Relaxed structures: GaTe

In a sheet of GaTe, a fraction x of the Ga atoms was replaced by In. Every composition used one cell of 12 atoms with 6 of these sites, and the atoms and the in-plane lattice relaxed.

A sheet of InGa2Te3, relaxed in r2SCAN (VASP):
12
Lattice="6.2553 3.6115 0 -6.2553 3.6115 0 0 0 18.1744" pbc="T T F"
Te -1.97 1.173 6.515
Te 2.054 1.319 6.515
Te -0.084 4.731 6.515
Ga 4.17 2.408 7.721
In -4.17 2.408 7.852
Ga 0 2.408 7.855
Ga 0 2.408 10.32
In 4.17 2.408 10.322
Ga -4.17 2.408 10.453
Te 1.97 1.173 11.66
Te -2.054 1.319 11.66
Te 0.084 4.731 11.66

A sheet of InGa2Te3, relaxed in PBEsol (GPAW):
12
Lattice="6.1875 3.5724 0 -6.1875 3.5724 0 0 0 18.1744" pbc="T T F"
Te -1.956 1.167 6.503
Te 2.03 1.295 6.503
Te -0.074 4.683 6.503
Ga 4.125 2.382 7.729
In -4.125 2.382 7.861
Ga 0 2.382 7.856
Ga 0 2.382 10.318
In 4.125 2.382 10.314
Ga -4.125 2.382 10.446
Te 1.956 1.167 11.671
Te -2.03 1.295 11.671
Te 0.074 4.683 11.671

A sheet of InGaTe2, relaxed in r2SCAN (VASP):
12
Lattice="6.309 3.6425 0 -6.309 3.6425 0 0 0 18.2668" pbc="T T F"
Te -2.027 1.171 6.521
Te 2.103 1.301 6.521
Te -0.076 4.813 6.521
Ga 0 2.428 7.75
Ga 4.206 2.428 7.75
In -4.206 2.428 7.918
In 0 2.428 10.366
In 4.206 2.428 10.366
Ga -4.206 2.428 10.54
Te -2.172 1.254 11.783
Te -4.206 4.776 11.783
Te 0.07 4.897 11.783

A sheet of InGaTe2, relaxed in PBEsol (GPAW):
12
Lattice="6.2349 3.5997 0 -6.2349 3.5997 0 0 0 18.2668" pbc="T T F"
Te -2.009 1.16 6.514
Te 2.078 1.28 6.514
Te -0.07 4.759 6.514
Ga 0 2.4 7.768
Ga 4.157 2.4 7.768
In -4.157 2.4 7.915
In 0 2.4 10.364
In 4.157 2.4 10.364
Ga -4.157 2.4 10.516
Te -2.143 1.237 11.788
Te -4.157 4.725 11.788
Te 0.065 4.837 11.788

A sheet of In5GaTe6, relaxed in r2SCAN (VASP):
12
Lattice="6.4414 3.719 0 -6.4414 3.719 0 0 0 18.4517" pbc="T T F"
Te 2.256 1.303 6.525
Te 4.294 4.833 6.525
Te -0.109 5.021 6.525
In -4.294 2.479 7.847
In 0 2.479 7.847
Ga 4.294 2.479 7.825
In 4.294 2.479 10.467
In -4.294 2.479 10.626
In 0 2.479 10.626
Te 2.188 1.263 11.966
Te 4.294 4.911 11.966
Te -0.041 4.982 11.966
